Ta8Nb2B5 (C2/m)

Ta8Nb2B5 was derived from Ta8Nb2C5 (C2/m; itself made from Ta2C by substitution) by replacing C by B.

How was it computed?
PBEsol: plane-wave DFT, gave the structure
SevenNet-0: machine-learned potential, relaxed for itself
r2SCAN+rVV10: meta-GGA DFT, relaxed for itself

Computing times, on virtual CPUs of a shared Intel Xeon (Granite Rapids) server
Method | k-points | One run
PBEsol | 10×5×10 | 4.5 min on 2 CPUs
r2SCAN+rVV10 | 10×5×10 | 3.3 min on 2 CPUs
SevenNet-0 | n/a | under 1 s on 1 CPU
One run is the wall time to compute the 15-atom cell from scratch, at fixed geometry with those k-points, plus any analysis of its bands, orbitals and charges, which differs between methods.

The density of states is a broadened average over interpolated bands, and can be 20% or more from the value at the Fermi level itself.

What does the calculation predict?
Property | PBEsol | SevenNet-0 | r2SCAN+rVV10
Formation energy (eV/atom) | −0.365 | −0.507 | −0.410
Volume per atom (Å³) | 14.27 | 14.97 | 14.45
Bulk modulus (GPa) | n/a | 168 | n/a
Density of states within 0.4 eV of E_F (states/eV per atom) | 0.62 | n/a | 0.57

It has no band gap in PBEsol, and the states at the Fermi level are mainly Ta d.

What is known of its stability?
At 0 K, SevenNet-0 finds no imaginary vibration in a supercell of 60 atoms.

Where are the atoms?
The crystal is monoclinic (C2/m). Its primitive cell in extended XYZ format, in Å:
15
Lattice="0 3.1473 0 -2.0374 0 7.0902 9.5929 -1.5736 0.0032" pbc="T T T"
B 0.281 1.574 5.675
B 0 0 0
B 7.275 0 1.419
B 4.94 1.574 2.841
B 2.616 0 4.252
Nb 4.848 0 4.431
Nb 2.707 1.574 2.662
Ta 7.646 0 5.508
Ta 7.184 1.574 3.005
Ta 5.325 1.574 6.925
Ta 5.05 0 1.242
Ta 2.506 1.574 5.852
Ta 2.231 0 0.169
Ta 0.372 0 4.088
Ta -0.09 1.574 1.586